Magnetic moments of NaCoInF6 (P321)

The starting structure is that of LiZnInF6 (P321), with Zn replaced by Co, and Li replaced by Na.

Method
VASP relaxed the atoms and the lattice in PBE+U, with PBE PAW potentials (F, Na_pv, Co, In_d), a 520 eV cutoff, Gaussian smearing of 0.05 eV, U = 3.32 eV on Co d and 3×3×5 k-points along the computed cell's own vectors. r2SCAN was run once at that geometry, with no U, from the same starting spins. The spins are collinear and spin–orbit coupling is left out, so no moment has an orbital part. An atom's moment is the part within a sphere round it, so the atoms' moments needn't add up to the cell's. In a test, such moments on V to Ni lay typically 0.2 to 0.4 μB from measured ordered moments. In a test, a search of spin orders like the one below ended with antiparallel spins for three in four known antiferromagnets, and with parallel ones for seven in eight ferromagnets.

Computing times, on virtual CPUs of a shared Intel Xeon server
Method | k-points | Work | Runs | Total CPU time
PBE+U (VASP) | 3×3×5 | 1 cell of 27 atoms, relaxed | 3 | 5.5 h
r2SCAN (VASP) | 3×3×5 | 1 cell of 27 atoms, fixed geometry | 1 | 2.6 h
A total includes any relaxation, mostly from another method's geometry, and further runs for band edges, spin states, other properties or references, whose cells and meshes can differ.

The PBE+U formation energy is against the pure elements, each relaxed by the same method but with no U on Co. It includes the fitted corrections of Wang et al. (2021) that the Materials Project uses: −0.462 eV for each F and −1.638 eV for each Co. In a test on known compounds, such values lay typically 0.05 eV per atom from measured enthalpies, and over 0.18 in one case of ten. It doesn't show whether the crystal is stable against other compounds.

Structure
The crystal is trigonal (P321). Its 27-atom cell in POSCAR format:
NaCoInF6
1.0
9.3997 0 0
-4.6998 8.1403 0
0 0 4.8082
F Na Co In
18 3 3 3
Direct
0.1163 0.5646 0.2467
0.4354 0.5517 0.2467
0.5646 0.1163 0.7533
0.4483 0.8837 0.2467
0.5517 0.4354 0.7533
0.8837 0.4483 0.7533
0.089 0.2223 0.222
0.7777 0.8667 0.222
0.2223 0.089 0.778
0.1333 0.911 0.222
0.8667 0.7777 0.778
0.911 0.1333 0.778
0.4525 0.2035 0.2612
0.7965 0.249 0.2612
0.2035 0.4525 0.7388
0.751 0.5475 0.2612
0.249 0.7965 0.7388
0.5475 0.751 0.7388
0.694 0 0.5
0 0.694 0.5
0.306 0.306 0.5
0.3542 0 0
0 0.3542 0
0.6458 0.6458 0
0 0 0
0.3333 0.6667 0.4911
0.6667 0.3333 0.5089

Spin moments in μB, in the same order of atoms:
PBE+U: 0.02 0.02 0.02 0.02 0.02 0.02 0.02 0.02 0.02 0.02 0.02 0.02 0.02 0.02 0.02 0.02 0.02 0.02 0.00 0.00 0.00 2.81 2.81 2.81 0.00 0.01 0.01
r2SCAN: 0.03 0.03 0.03 0.03 0.03 0.03 0.03 0.03 0.03 0.03 0.03 0.03 0.03 0.03 0.03 0.03 0.03 0.03 0.00 0.00 0.00 2.78 2.78 2.78 0.00 0.01 0.01

Results
Net spin moment of the 27-atom cell: PBE+U gives 9.00 μB, r2SCAN gives 9.00 μB
Formation energy: PBE+U gives −2.720 eV/atom
Volume: PBE+U gives 13.63 Å³ per atom

In PBE+U the state given has parallel spins, and a gap at the computed k-points. Its spins started with sizes of 4 μB on Co. The crystal was first relaxed from a start with parallel spins, and one other pattern of signs was then tried at that geometry. The first state is the one given. The other had antiparallel spins that don't cancel, with a net moment of 3.00 μB for this cell, and lay within 1 meV per atom of Co of it, above or below. So small a difference leaves the true order open. The relaxation kept the symmetry of the atoms and their starting spins. Any distortions of under 0.02 Å were then averaged out.